Relaxed structures: Ta2WMoSe8

A uniaxial stress strained Ta2WMoSe8 along [11-20]. Positive strain is tensile. The atoms and the rest of the lattice relaxed, so that the only stress is the imposed one.

Ta2WMoSe8 (P3m1), -1.5% uniaxial strain along [11-20], relaxed in PBE+D3(BJ) (GPAW):
{"group": "Cm", "cell": {"a": 5.827, "b": 3.3, "c": 25.382, "beta": 90.01}, "sites": [["Mo", "2a", 0.4996, 0.5, 0.8745], ["Se", "2a", 0.0016, 0, 0.5603], ["Se", "2a", 0.0017, 0, 0.0564], ["Se", "2a", 0.0017, 0, 0.1915], ["Se", "2a", 0.0017, 0, 0.6915], ["Se", "2a", 0.3316, 0, 0.8094], ["Se", "2a", 0.3317, 0, 0.9397], ["Se", "2a", 0.3317, 0, 0.308], ["Se", "2a", 0.3317, 0, 0.4431], ["Ta", "2a", 0.3337, 0, 0.124], ["Ta", "2a", 0.4997, 0.5, 0.3755], ["W", "2a", 0.3337, 0, 0.6259]]}

Ta2WMoSe8 (P3m1), -0.75% uniaxial strain along [11-20], relaxed in PBE+D3(BJ) (GPAW):
{"group": "Cm", "cell": {"a": 5.815, "b": 3.326, "c": 25.371, "beta": 90.0}, "sites": [["Mo", "2a", 0.4998, 0.5, 0.8745], ["Se", "2a", 0.0008, 0, 0.0565], ["Se", "2a", 0.0008, 0, 0.1914], ["Se", "2a", 0.0009, 0, 0.5604], ["Se", "2a", 0.0009, 0, 0.6913], ["Se", "2a", 0.3324, 0, 0.8095], ["Se", "2a", 0.3325, 0, 0.9396], ["Se", "2a", 0.3325, 0, 0.3082], ["Se", "2a", 0.3325, 0, 0.443], ["Ta", "2a", 0.3335, 0, 0.124], ["Ta", "2a", 0.4998, 0.5, 0.3756], ["W", "2a", 0.3336, 0, 0.6259]]}

Ta2WMoSe8 (P3m1), +0.75% uniaxial strain along [11-20], relaxed in PBE+D3(BJ) (GPAW):
{"group": "Cm", "cell": {"a": 5.792, "b": 3.376, "c": 25.333, "beta": 90.0}, "sites": [["Mo", "2a", 0.4998, 0.5, 0.8744], ["Se", "2a", 0.0008, 0, 0.0566], ["Se", "2a", 0.0009, 0, 0.5607], ["Se", "2a", 0.0009, 0, 0.1911], ["Se", "2a", 0.0009, 0, 0.6913], ["Se", "2a", 0.1658, 0.5, 0.8095], ["Se", "2a", 0.1658, 0.5, 0.3085], ["Se", "2a", 0.1658, 0.5, 0.9393], ["Se", "2a", 0.1658, 0.5, 0.443], ["Ta", "2a", 0.1669, 0.5, 0.1239], ["Ta", "2a", 0.4998, 0.5, 0.3757], ["W", "2a", 0.1669, 0.5, 0.626]]}

Ta2WMoSe8 (P3m1), +1.5% uniaxial strain along [11-20], relaxed in PBE+D3(BJ) (GPAW):
{"group": "Cm", "cell": {"a": 5.779, "b": 3.401, "c": 25.314, "beta": 90.01}, "sites": [["Mo", "2a", 0.4995, 0.5, 0.8744], ["Se", "2a", 0.0017, 0, 0.0567], ["Se", "2a", 0.0017, 0, 0.5608], ["Se", "2a", 0.0018, 0, 0.1911], ["Se", "2a", 0.0018, 0, 0.6912], ["Se", "2a", 0.1648, 0.5, 0.8096], ["Se", "2a", 0.1649, 0.5, 0.9392], ["Se", "2a", 0.1649, 0.5, 0.3085], ["Se", "2a", 0.165, 0.5, 0.4429], ["Ta", "2a", 0.1671, 0.5, 0.1239], ["Ta", "2a", 0.4996, 0.5, 0.3757], ["W", "2a", 0.1671, 0.5, 0.626]]}

Ta2WMoSe8 (P3m1), +1.5% uniaxial strain along [11-20], other dimensions held, relaxed in PBE+D3(BJ) (GPAW):
{"group": "Cm", "cell": {"a": 5.804, "b": 3.401, "c": 25.353, "beta": 90.0}, "sites": [["Mo", "2a", 0.4996, 0.5, 0.8744], ["Se", "2a", 0.0014, 0, 0.561], ["Se", "2a", 0.0014, 0, 0.691], ["Se", "2a", 0.0014, 0, 0.0569], ["Se", "2a", 0.0015, 0, 0.1909], ["Se", "2a", 0.1652, 0.5, 0.3087], ["Se", "2a", 0.1652, 0.5, 0.4427], ["Se", "2a", 0.1653, 0.5, 0.8098], ["Se", "2a", 0.1653, 0.5, 0.9391], ["Ta", "2a", 0.1671, 0.5, 0.1239], ["Ta", "2a", 0.4996, 0.5, 0.3756], ["W", "2a", 0.167, 0.5, 0.626]]}
